Relaxed structures: HfTiTaPd

Films of HfTiTaPd with (110) faces were cut to different thicknesses. Each has the bulk's composition, and bare surfaces. The in-plane lattice was held at the bulk's, and all atoms relaxed.

The (110) surface of HfTiTaPd (P4mm), 4.6 Å film, relaxed in r2SCAN:
8
Lattice="6.7829 0 0 0 4.5615 0 0 0 15.276" pbc="T T F"
Hf 0.102 2.281 6.414
Ti 3.29 2.281 6.409
Pd 1.745 0 6.731
Ta 4.929 0 6.88
Ta 4.929 2.281 8.396
Pd 1.745 2.281 8.545
Hf 0.102 0 8.862
Ti 3.29 0 8.867

The (110) surface of HfTiTaPd (P4mm), 4.6 Å film, relaxed in PBEsol:
8
Lattice="6.6455 0 0 0 4.551 0 0 0 15.276" pbc="T T F"
Hf 0.082 2.276 6.395
Ti 3.238 2.276 6.424
Pd 1.696 0 6.742
Ta 4.846 0 6.868
Ta 4.846 2.276 8.408
Pd 1.696 2.276 8.534
Hf 0.082 0 8.881
Ti 3.238 0 8.852

The (110) surface of HfTiTaPd (P4mm), 6.8 Å film, relaxed in r2SCAN:
12
Lattice="6.7829 0 0 0 4.5615 0 0 0 17.5519" pbc="T T F"
Hf 6.743 2.281 6.369
Pd 1.735 0 6.577
Ti 3.349 2.281 6.563
Ta 4.947 0 6.886
Hf 0.237 0 8.776
Ti 3.172 0 8.776
Pd 1.723 2.281 8.776
Ta 5.082 2.281 8.776
Ta 4.947 0 10.666
Pd 1.735 0 10.975
Ti 3.349 2.281 10.989
Hf 6.743 2.281 11.183

The (110) surface of HfTiTaPd (P4mm), 6.8 Å film, relaxed in PBEsol:
12
Lattice="6.6455 0 0 0 4.551 0 0 0 17.5519" pbc="T T F"
Hf 6.607 2.276 6.406
Pd 1.7 0 6.636
Ta 4.826 0 6.643
Ti 3.288 2.276 6.643
Hf 0.07 0 8.776
Ti 3.321 0 8.776
Pd 1.666 2.276 8.776
Ta 4.978 2.276 8.776
Pd 1.7 0 10.916
Ta 4.826 0 10.909
Ti 3.288 2.276 10.909
Hf 6.607 2.276 11.146

The (110) surface of HfTiTaPd (P4mm), 9.1 Å film, relaxed in r2SCAN:
16
Lattice="6.7829 0 0 0 4.5615 0 0 0 19.8279" pbc="T T F"
Hf 6.752 2.281 6.392
Ti 3.379 2.281 6.473
Pd 1.757 0 6.633
Ta 4.936 0 6.822
Pd 1.729 2.281 8.579
Ta 4.997 2.281 8.705
Hf 0.108 0 8.799
Ti 3.256 0 8.857
Hf 0.108 2.281 11.029
Ti 3.256 2.281 10.971
Ta 4.997 0 11.123
Pd 1.729 0 11.249
Ta 4.936 2.281 13.005
Pd 1.757 2.281 13.195
Ti 3.379 0 13.354
Hf 6.752 0 13.435

The (110) surface of HfTiTaPd (P4mm), 9.1 Å film, relaxed in PBEsol:
16
Lattice="6.6455 0 0 0 4.551 0 0 0 19.8279" pbc="T T F"
Hf 6.625 2.276 6.401
Ti 3.308 2.276 6.489
Pd 1.717 0 6.651
Ta 4.84 0 6.796
Pd 1.689 2.276 8.61
Ta 4.89 2.276 8.691
Hf 0.082 0 8.805
Ti 3.219 0 8.856
Hf 0.082 2.276 11.023
Ti 3.219 2.276 10.972
Ta 4.89 0 11.137
Pd 1.689 0 11.218
Ta 4.84 2.276 13.032
Pd 1.717 2.276 13.177
Ti 3.308 0 13.338
Hf 6.625 0 13.427

The (110) surface of HfTiTaPd (P4mm), 11.4 Å film, relaxed in r2SCAN:
20
Lattice="6.7829 0 0 0 4.5615 0 0 0 22.1038" pbc="T T F"
Hf 6.764 2.281 6.393
Ti 3.346 2.281 6.498
Pd 1.754 0 6.638
Ta 4.933 0 6.799
Pd 1.728 2.281 8.657
Ta 4.997 2.281 8.714
Hf 0.095 0 8.788
Ti 3.294 0 8.842
Pd 1.734 0 11.052
Ta 4.991 0 11.052
Hf 0.024 2.281 11.052
Ti 3.322 2.281 11.052
Hf 0.095 0 13.316
Ti 3.294 0 13.262
Pd 1.728 2.281 13.447
Ta 4.997 2.281 13.39
Ta 4.933 0 15.305
Pd 1.754 0 15.466
Ti 3.346 2.281 15.606
Hf 6.764 2.281 15.711

The (110) surface of HfTiTaPd (P4mm), 11.4 Å film, relaxed in PBEsol:
20
Lattice="6.6455 0 0 0 4.551 0 0 0 22.1038" pbc="T T F"
Hf 6.637 2.276 6.41
Ti 3.289 2.276 6.521
Pd 1.711 0 6.653
Ta 4.841 0 6.752
Pd 1.689 2.276 8.684
Ta 4.893 2.276 8.714
Hf 0.057 0 8.792
Ti 3.266 0 8.832
Pd 1.692 0 11.052
Ta 4.873 0 11.052
Hf 0.005 2.276 11.052
Ti 3.268 2.276 11.052
Hf 0.057 0 13.311
Ti 3.266 0 13.272
Pd 1.689 2.276 13.42
Ta 4.893 2.276 13.39
Ta 4.841 0 15.352
Pd 1.711 0 15.451
Ti 3.289 2.276 15.583
Hf 6.637 2.276 15.694
